Relaxed structures: Ag3CuCo2Sn2

One point defect at a time was put into Ag3CuCo2Sn2: Co vacancy; Cu-on-Co antisite; Sn vacancy. The perfect cell has 32 atoms. Its lattice was held, and the atoms relaxed.

Ag3CuCo2Sn2 (R-3m), spin-polarized, relaxed in r2SCAN (doubtful):
{"group": "R-3m", "cell": {"a": 4.503, "c": 21.928}, "sites": [["Ag", "3a", 0, 0, 0], ["Ag", "6c", 0, 0, 0.1304], ["Co", "6c", 0, 0, 0.3835], ["Cu", "3b", 0, 0, 0.5], ["Sn", "6c", 0, 0, 0.2615]]}

A neutral Co vacancy in Ag3CuCo2Sn2 (R-3m), 32-atom cell, spin-polarized, relaxed in PBEsol:
{"group": "R3m", "cell": {"a": 8.8, "c": 21.892}, "sites": [["Ag", "3a", 0, 0, 0.3713], ["Ag", "3a", 0, 0, 0.503], ["Ag", "3a", 0, 0, 0.6314], ["Ag", "9b", 0.1668, 0.3336, 0.833], ["Ag", "9b", 0.1718, 0.3436, 0.7013], ["Ag", "9b", 0.1727, 0.3454, 0.9643], ["Co", "3a", 0, 0, 0.1017], ["Co", "9b", 0.1674, 0.3348, 0.4489], ["Co", "9b", 0.1681, 0.3363, 0.2227], ["Cu", "3a", 0, 0, 0.9848], ["Cu", "9b", 0.1683, 0.3367, 0.3363], ["Sn", "3a", 0, 0, 0.2282], ["Sn", "3a", 0, 0, 0.7657], ["Sn", "9b", 0.1681, 0.3361, 0.1009], ["Sn", "9b", 0.1718, 0.3437, 0.5685]]}

A neutral Co vacancy in Ag3CuCo2Sn2 (R-3m), 32-atom cell, spin-polarized, relaxed in r2SCAN (doubtful):
{"group": "R3m", "cell": {"a": 9.006, "c": 21.928}, "sites": [["Ag", "3a", 0, 0, 0.3731], ["Ag", "3a", 0, 0, 0.5019], ["Ag", "3a", 0, 0, 0.6312], ["Ag", "9b", 0.0082, 0.5041, 0.3678], ["Ag", "9b", 0.0087, 0.5044, 0.4999], ["Ag", "9b", 0.0124, 0.5062, 0.6299], ["Co", "3a", 0, 0, 0.1261], ["Co", "9b", 0.0023, 0.5011, 0.1133], ["Co", "9b", 0.0048, 0.5024, 0.8817], ["Cu", "3a", 0, 0, 0.0137], ["Cu", "9b", 0.0063, 0.5032, 0.997], ["Sn", "3a", 0, 0, 0.2441], ["Sn", "3a", 0, 0, 0.7665], ["Sn", "9b", 0.005, 0.5025, 0.7607], ["Sn", "9b", 0.167, 0.3341, 0.5688]]}

A neutral Cu-on-Co antisite in Ag3CuCo2Sn2 (R-3m), 32-atom cell, spin-polarized, relaxed in PBEsol:
{"group": "R3m", "cell": {"a": 8.8, "c": 21.892}, "sites": [["Ag", "3a", 0, 0, 0.3708], ["Ag", "3a", 0, 0, 0.4967], ["Ag", "3a", 0, 0, 0.6309], ["Ag", "9b", 0.0098, 0.5049, 0.3683], ["Ag", "9b", 0.011, 0.5055, 0.5008], ["Ag", "9b", 0.0134, 0.5067, 0.631], ["Co", "3a", 0, 0, 0.1287], ["Co", "9b", 0.0026, 0.5013, 0.1099], ["Co", "9b", 0.009, 0.5045, 0.881], ["Cu", "3a", 0, 0, 0.0157], ["Cu", "3a", 0, 0, 0.9014], ["Cu", "9b", 0.0049, 0.5025, 0.9956], ["Sn", "3a", 0, 0, 0.2436], ["Sn", "3a", 0, 0, 0.7666], ["Sn", "9b", 0.0086, 0.5043, 0.7632], ["Sn", "9b", 0.0148, 0.5074, 0.2321]]}

A neutral Cu-on-Co antisite in Ag3CuCo2Sn2 (R-3m), 32-atom cell, spin-polarized, relaxed in r2SCAN (doubtful):
{"group": "R3m", "cell": {"a": 9.006, "c": 21.928}, "sites": [["Ag", "3a", 0, 0, 0.3724], ["Ag", "3a", 0, 0, 0.4997], ["Ag", "3a", 0, 0, 0.632], ["Ag", "9b", 0.0096, 0.5048, 0.3684], ["Ag", "9b", 0.0113, 0.5057, 0.4999], ["Ag", "9b", 0.0116, 0.5058, 0.6297], ["Co", "3a", 0, 0, 0.1267], ["Co", "9b", 0.0046, 0.5023, 0.1129], ["Co", "9b", 0.0063, 0.5032, 0.8805], ["Cu", "3a", 0, 0, 0.0141], ["Cu", "3a", 0, 0, 0.8962], ["Cu", "9b", 0.0072, 0.5036, 0.9958], ["Sn", "3a", 0, 0, 0.244], ["Sn", "3a", 0, 0, 0.7637], ["Sn", "9b", 0.0086, 0.5043, 0.7598], ["Sn", "9b", 0.0105, 0.5052, 0.2368]]}

A neutral Sn vacancy in Ag3CuCo2Sn2 (R-3m), 32-atom cell, spin-polarized, relaxed in PBEsol:
{"group": "R3m", "cell": {"a": 8.8, "c": 21.892}, "sites": [["Ag", "3a", 0, 0, 0.0026], ["Ag", "3a", 0, 0, 0.1283], ["Ag", "3a", 0, 0, 0.8726], ["Ag", "9b", 0.1735, 0.347, 0.2021], ["Ag", "9b", 0.1796, 0.3591, 0.3343], ["Ag", "9b", 0.1877, 0.3754, 0.4603], ["Co", "3a", 0, 0, 0.3676], ["Co", "3a", 0, 0, 0.5977], ["Co", "9b", 0.1688, 0.3377, 0.9539], ["Co", "9b", 0.1714, 0.3427, 0.7237], ["Cu", "3a", 0, 0, 0.4828], ["Cu", "9b", 0.1699, 0.3399, 0.8389], ["Sn", "3a", 0, 0, 0.2552], ["Sn", "9b", 0.1681, 0.3362, 0.6009], ["Sn", "9b", 0.1755, 0.351, 0.0721]]}

A neutral Sn vacancy in Ag3CuCo2Sn2 (R-3m), 32-atom cell, spin-polarized, relaxed in r2SCAN (doubtful):
{"group": "R3m", "cell": {"a": 9.006, "c": 21.928}, "sites": [["Ag", "3a", 0, 0, 0.0012], ["Ag", "3a", 0, 0, 0.127], ["Ag", "3a", 0, 0, 0.8688], ["Ag", "9b", 0.1742, 0.3484, 0.2031], ["Ag", "9b", 0.1798, 0.3596, 0.3348], ["Ag", "9b", 0.1841, 0.3681, 0.4624], ["Co", "3a", 0, 0, 0.3682], ["Co", "3a", 0, 0, 0.5955], ["Co", "9b", 0.1673, 0.3347, 0.7239], ["Co", "9b", 0.1713, 0.3426, 0.9539], ["Cu", "3a", 0, 0, 0.4807], ["Cu", "9b", 0.1705, 0.3409, 0.8396], ["Sn", "3a", 0, 0, 0.2532], ["Sn", "9b", 0.1698, 0.3395, 0.5983], ["Sn", "9b", 0.1752, 0.3503, 0.0743]]}
